Crystal record: Cu2PdSn (Pmn21)

This crystal was derived from Ag2PdSn (Pmn21; itself made from Ag3Sn by substitution) by replacing Ag by Cu.

Structure relaxed by PBEsol in the program GPAW. Relaxed separately: the machine-learned potential PET-OMat-S.

Computing times, on virtual CPUs of a shared server
Method | k-points | One run
PBEsol (GPAW) | 8×8×7 | 2.7 min on 4 CPUs
r2SCAN (VASP) | 8×8×7 | not given
PET-OMat-S | n/a | under 1 s on 1 CPU
One run is the wall time to compute the 8-atom cell from scratch, at fixed geometry with those k-points, plus any analysis of its bands, orbitals and charges, which differs between methods.

The density of states is a broadened average over interpolated bands, and can be 20% or more from the value at the Fermi level itself. The k-mesh alone can make changes of about 3% in the density of states, so its trend here is hardly resolved.

data_Cu2PdSn
_symmetry_space_group_name_H-M 'Pmn21'
_symmetry_Int_Tables_number 31
_cell_length_a 4.39
_cell_length_b 4.828
_cell_length_c 5.473
_cell_angle_alpha 90
_cell_angle_beta 90
_cell_angle_gamma 90
loop_
_atom_site_label
_atom_site_fract_x
_atom_site_fract_y
_atom_site_fract_z
Pd1 0 0.1626 0.2505
Cu1 0 0.6853 0.4958
Cu2 0 0.1651 0.752
Sn1 0 0.662 0.0017

Formation energy (eV/atom): PBEsol gives −0.236, PET-OMat-S gives −0.209
Volume per atom (Å³): PBEsol gives 14.50, PET-OMat-S gives 15.11
Bulk modulus (GPa): PET-OMat-S gives 122
Density of states within 0.4 eV of E_F (states/eV per atom): PBEsol gives 0.35

It has no band gap in PBEsol.

At 0 K, PET-OMat-S finds no imaginary vibration in a supercell of 64 atoms.